Relaxed structures: TiSi5C6

In TiSi5C6, every Ti atom was replaced by Zr, Nb or Hf. Each began in the structure of TiSi5C6, and the atoms and the lattice relaxed within its symmetry.

TiSi5C6 (P3m1), relaxed in r2SCAN:
{"group": "P3m1", "cell": {"a": 3.109, "c": 15.444}, "sites": [["C", "1a", 0, 0, 0.2064], ["C", "1a", 0, 0, 0.5308], ["C", "1b", "1/3", "2/3", 0.3685], ["C", "1b", "1/3", "2/3", 0.8806], ["C", "1c", "2/3", "1/3", 0.0438], ["C", "1c", "2/3", "1/3", 0.7189], ["Si", "1a", 0, 0, 0.3291], ["Si", "1b", "1/3", "2/3", 0.0036], ["Si", "1b", "1/3", "2/3", 0.4923], ["Si", "1c", "2/3", "1/3", 0.1665], ["Si", "1c", "2/3", "1/3", 0.8403], ["Ti", "1a", 0, 0, 0.6654]]}

ZrSi5C6 (P3m1), unstable to distortion according to a learned potential, relaxed in r2SCAN:
{"group": "P3m1", "cell": {"a": 3.145, "c": 15.782}, "sites": [["C", "1a", 0, 0, 0.2046], ["C", "1a", 0, 0, 0.5219], ["C", "1b", "1/3", "2/3", 0.3629], ["C", "1b", "1/3", "2/3", 0.8864], ["C", "1c", "2/3", "1/3", 0.0459], ["C", "1c", "2/3", "1/3", 0.7294], ["Si", "1a", 0, 0, 0.325], ["Si", "1b", "1/3", "2/3", 0.007], ["Si", "1b", "1/3", "2/3", 0.4842], ["Si", "1c", "2/3", "1/3", 0.1662], ["Si", "1c", "2/3", "1/3", 0.8478], ["Zr", "1a", 0, 0, 0.665]]}

NbSi5C6 (P3m1), relaxed in r2SCAN:
{"group": "P3m1", "cell": {"a": 3.117, "c": 15.665}, "sites": [["C", "1a", 0, 0, 0.2053], ["C", "1a", 0, 0, 0.5251], ["C", "1b", "1/3", "2/3", 0.3652], ["C", "1b", "1/3", "2/3", 0.8843], ["C", "1c", "2/3", "1/3", 0.0451], ["C", "1c", "2/3", "1/3", 0.7252], ["Nb", "1a", 0, 0, 0.6638], ["Si", "1a", 0, 0, 0.3267], ["Si", "1b", "1/3", "2/3", 0.0059], ["Si", "1b", "1/3", "2/3", 0.4876], ["Si", "1c", "2/3", "1/3", 0.1665], ["Si", "1c", "2/3", "1/3", 0.8454]]}

HfSi5C6 (P3m1), unstable to distortion according to a learned potential, relaxed in r2SCAN:
{"group": "P3m1", "cell": {"a": 3.143, "c": 15.71}, "sites": [["C", "1a", 0, 0, 0.2049], ["C", "1a", 0, 0, 0.5238], ["C", "1b", "1/3", "2/3", 0.3639], ["C", "1b", "1/3", "2/3", 0.8852], ["C", "1c", "2/3", "1/3", 0.0454], ["C", "1c", "2/3", "1/3", 0.7273], ["Hf", "1a", 0, 0, 0.6653], ["Si", "1a", 0, 0, 0.3258], ["Si", "1b", "1/3", "2/3", 0.0063], ["Si", "1b", "1/3", "2/3", 0.4857], ["Si", "1c", "2/3", "1/3", 0.1662], ["Si", "1c", "2/3", "1/3", 0.8463]]}

ZrSi5C6 (P3m1), held on the lattice of TiSi5C6, relaxed in r2SCAN:
{"group": "P3m1", "cell": {"a": 3.109, "c": 15.444}, "sites": [["C", "1a", 0, 0, 0.2045], ["C", "1a", 0, 0, 0.5214], ["C", "1b", "1/3", "2/3", 0.3627], ["C", "1b", "1/3", "2/3", 0.8863], ["C", "1c", "2/3", "1/3", 0.0458], ["C", "1c", "2/3", "1/3", 0.7293], ["Si", "1a", 0, 0, 0.3254], ["Si", "1b", "1/3", "2/3", 0.0073], ["Si", "1b", "1/3", "2/3", 0.4843], ["Si", "1c", "2/3", "1/3", 0.1665], ["Si", "1c", "2/3", "1/3", 0.8482], ["Zr", "1a", 0, 0, 0.6644]]}

ZrSi5C6 (P3m1), held on the lattice of TiSi5C6, relaxed in PBEsol:
{"group": "P3m1", "cell": {"a": 3.106, "c": 15.425}, "sites": [["C", "1a", 0, 0, 0.2046], ["C", "1a", 0, 0, 0.5215], ["C", "1b", "1/3", "2/3", 0.3629], ["C", "1b", "1/3", "2/3", 0.8861], ["C", "1c", "2/3", "1/3", 0.0457], ["C", "1c", "2/3", "1/3", 0.7289], ["Si", "1a", 0, 0, 0.3257], ["Si", "1b", "1/3", "2/3", 0.0073], ["Si", "1b", "1/3", "2/3", 0.4847], ["Si", "1c", "2/3", "1/3", 0.1667], ["Si", "1c", "2/3", "1/3", 0.8481], ["Zr", "1a", 0, 0, 0.6639]]}
